Relaxed structures: Cd2Zn2S3Te

One point defect at a time was put into Cd2Zn2S3Te: Zn vacancy (next to 2 S and 2 Te); Cd vacancy (next to 2 S and 2 Te). The perfect cell has 32 atoms. Its lattice was held, and the atoms relaxed.

A neutral Zn vacancy (next to 2 S and 2 Te) in Cd2Zn2S3Te (Pmm2), 32-atom cell, spin-polarized, relaxed in PBE (VASP):
{"group": "Fmm2", "cell": {"a": 8.332, "b": 16.474, "c": 23.518}, "sites": [["Cd", "16e", 0.2396, 0.1267, 0.0025], ["Cd", "16e", 0.2499, 0.1187, 0.7371], ["S", "8b", 0.25, 0.25, 0.0704], ["S", "8c", 0, 0.1205, 0.4407], ["S", "8c", 0, 0.1237, 0.6731], ["S", "8c", 0, 0.1239, 0.174], ["S", "8c", 0, 0.1323, 0.9372], ["S", "8d", 0.2485, 0, 0.0673], ["Te", "8b", 0.25, 0.25, 0.3175], ["Te", "8d", 0.2211, 0, 0.8238], ["Zn", "4a", 0, 0, 0.1189], ["Zn", "4a", 0, 0, 0.3848], ["Zn", "4a", 0, 0, 0.6179], ["Zn", "8c", 0, 0.2447, 0.3918], ["Zn", "8c", 0, 0.2497, 0.6208]]}

A neutral Cd vacancy (next to 2 S and 2 Te) in Cd2Zn2S3Te (Pmm2), 32-atom cell, relaxed in PBE (VASP):
{"group": "Fmm2", "cell": {"a": 8.332, "b": 16.474, "c": 23.518}, "sites": [["Cd", "4a", 0, 0, 0.3799], ["Cd", "4a", 0, 0, 0.6061], ["Cd", "4a", 0, 0, 0.8851], ["Cd", "8c", 0, 0.24, 0.1092], ["Cd", "8c", 0, 0.2484, 0.8787], ["S", "8b", 0.25, 0.25, 0.0479], ["S", "8b", 0.25, 0.25, 0.3119], ["S", "8c", 0, 0.1259, 0.443], ["S", "8c", 0, 0.127, 0.9461], ["S", "8d", 0.2385, 0, 0.0529], ["S", "8d", 0.2429, 0, 0.8171], ["Te", "8c", 0, 0.089, 0.1914], ["Te", "8c", 0, 0.1329, 0.691], ["Zn", "16e", 0.2463, 0.1177, 0.4979], ["Zn", "16e", 0.2495, 0.1218, 0.7615]]}
